Relaxed structures: ScBiSb2Te6

Sheets with different numbers of (001) layers were taken from layered ScBiSb2Te6, stacked as in the bulk. Indices refer to the conventional cell of the ordered crystal (Pm). On the hexagonal axes of the simpler crystal in which Sc and Bi aren't told apart, (001) is of the type {0001}. Each sheet stands free in vacuum, and its atoms and in-plane lattice relaxed.

A sheet of ScBiSb2Te6 (Pm), 1 layer, relaxed in PBE+D3(BJ) (VASP):
10
Lattice="7.3701 0 0 0 4.2177 0 0 0 20.3135" pbc="T T F"
Te 2.483 0 6.483
Te 6.16 2.109 6.473
Sb 1.234 2.109 8.141
Sb 4.947 0 8.236
Te 7.3 0 10.223
Te 3.763 2.109 10.175
Sc 6.102 2.109 12.002
Bi 2.462 0 12.318
Te 5.085 0 13.706
Te 1 2.109 13.865

A sheet of ScBiSb2Te6 (Pm), 2 layers, relaxed in PBE+D3(BJ) (VASP):
20
Lattice="7.3867 0 0 0 4.2235 0 0 0 30.3743" pbc="T T F"
Te 6.189 2.112 6.449
Te 2.496 0 6.466
Sb 1.248 2.112 8.119
Sb 4.972 0 8.206
Te 3.786 2.112 10.143
Te 7.316 0 10.205
Sc 6.121 2.112 11.976
Bi 2.473 0 12.258
Te 5.089 0 13.675
Te 1.02 2.112 13.823
Te 7.367 0 16.589
Te 3.672 2.112 16.567
Sb 6.104 2.112 18.247
Sb 2.461 0 18.326
Te 4.805 0 20.316
Te 1.268 2.112 20.263
Sc 3.599 2.112 22.095
Bi 7.348 0 22.397
Te 2.582 0 23.793
Te 5.88 2.112 23.939
